Monoclinic MgFe3Si2O8 from first principles

The starting structure is that of Mg2SiO4 (P-3m1), with the Mg on one of its sites replaced by Fe.

Method
VASP relaxed the atoms and the lattice in PBE+U, with PBE PAW potentials (O, Mg, Si, Fe_pv), a 520 eV cutoff, Gaussian smearing of 0.05 eV, U = 5.3 eV on Fe d and 4×4×2 k-points along the computed cell's own vectors. r2SCAN was run once at that geometry, with no U, from the same starting spins. The spins are collinear and spin–orbit coupling is left out, so no moment has an orbital part. An atom's moment is the part within a sphere round it, so the atoms' moments needn't add up to the cell's. In a test, such moments on V to Ni lay typically 0.2 to 0.4 μB from measured ordered moments. In a test, a search of spin orders like the one below ended with antiparallel spins for three in four known antiferromagnets, and with parallel ones for seven in eight ferromagnets.

Computing times, on virtual CPUs of a shared server
Method | k-points | Work | Runs | Total CPU time
PBE+U (VASP) | 4×4×2 | 1 cell of 28 atoms, relaxed | 8 | 17 h
r2SCAN (VASP) | 4×4×2 | 1 cell of 28 atoms, fixed geometry | 1 | 1.8 h
A total includes any relaxation, mostly from another method's geometry, and further runs for band edges, spin states, other properties or references, whose cells and meshes can differ.

The relaxed crystal lies within 0.1 Å of the higher symmetry P-3m1. In a test of crystals so near a higher symmetry, about one in twenty had stopped over 1 meV per atom short of its minimum. The PBE+U formation energy is against the pure elements, each relaxed by the same method but with no U on Fe. It includes the fitted corrections of Wang et al. (2021) that the Materials Project uses: −0.687 eV for each O and −2.256 eV for each Fe. In a test on known compounds, such values lay typically 0.05 eV per atom from measured enthalpies, and over 0.18 in one case of ten. It doesn't show whether the crystal is stable against other compounds.

Structure
The crystal is monoclinic (C2/m). Its 28-atom cell in JSON:
{"lattice_angstrom": [[6.0354, 0.0184, 0.006], [-3.0017, 5.236, -0.006], [0.0098, -0.0056, 9.9523]], "species": ["O", "O", "O", "O", "O", "O", "O", "O", "O", "O", "O", "O", "O", "O", "O", "O", "Mg", "Mg", "Si", "Si", "Si", "Si", "Fe", "Fe", "Fe", "Fe", "Fe", "Fe"], "fractional": [[0.3324, 0.6676, 0.1282], [0.8136, 0.1864, 0.1054], [0.6676, 0.3324, 0.3718], [0.812, 0.6244, 0.1053], [0.3756, 0.188, 0.1053], [0.1864, 0.8136, 0.3946], [0.188, 0.3756, 0.3947], [0.6244, 0.812, 0.3947], [0.3324, 0.6676, 0.6282], [0.8136, 0.1864, 0.6054], [0.6676, 0.3324, 0.8718], [0.812, 0.6244, 0.6053], [0.3756, 0.188, 0.6053], [0.1864, 0.8136, 0.8946], [0.188, 0.3756, 0.8947], [0.6244, 0.812, 0.8947], [0.0, 0.0, 0.0], [0.0, 0.0, 0.5], [0.3327, 0.6673, 0.4623], [0.6673, 0.3327, 0.0377], [0.3327, 0.6673, 0.9623], [0.6673, 0.3327, 0.5377], [0.5, 0.0, 0.25], [0.0, 0.5, 0.25], [0.5, 0.5, 0.25], [0.5, 0.0, 0.75], [0.0, 0.5, 0.75], [0.5, 0.5, 0.75]]}

Spin moments in μB, in the same order of atoms:
PBE+U: 0.02 0.05 0.02 0.00 0.00 0.05 0.00 0.00 −0.02 −0.05 −0.02 0.00 0.00 −0.05 0.00 0.00 0.00 0.00 0.00 0.00 0.00 0.00 3.73 3.73 −3.73 −3.73 −3.73 3.73
r2SCAN: 0.04 0.08 0.04 0.00 0.00 0.08 0.00 0.00 −0.04 −0.08 −0.04 0.00 0.00 −0.08 0.00 0.00 0.00 0.00 0.00 0.00 0.00 0.00 3.62 3.62 −3.62 −3.62 −3.62 3.62

Results
Property | Method and value
Net spin moment of the 28-atom cell | PBE+U gives 0.00 μB, r2SCAN gives 0.00 μB
Formation energy | PBE+U gives −2.466 eV/atom
Volume | PBE+U gives 11.25 Å³ per atom

In PBE+U the state given has antiparallel spins that cancel, and a gap at the computed k-points. Its spins started with sizes of 5 μB on Fe. The cell was doubled to hold this order. The crystal was first relaxed from a start with parallel spins, and two other patterns of signs were then tried at that geometry. The lower lay 13 meV per atom of Fe below the first state, so it was relaxed in its turn and is the one given. The first had parallel spins, with a net moment of 24.00 μB for this cell. An order that wasn't tried may lie lower. The relaxation kept the symmetry of the atoms and their starting spins. Any distortions of under 0.02 Å were then averaged out. The crystal started in the space group P-3m1 and ended in C2/m. That change may belong to this one state at 0 K, and need not be seen in a sample.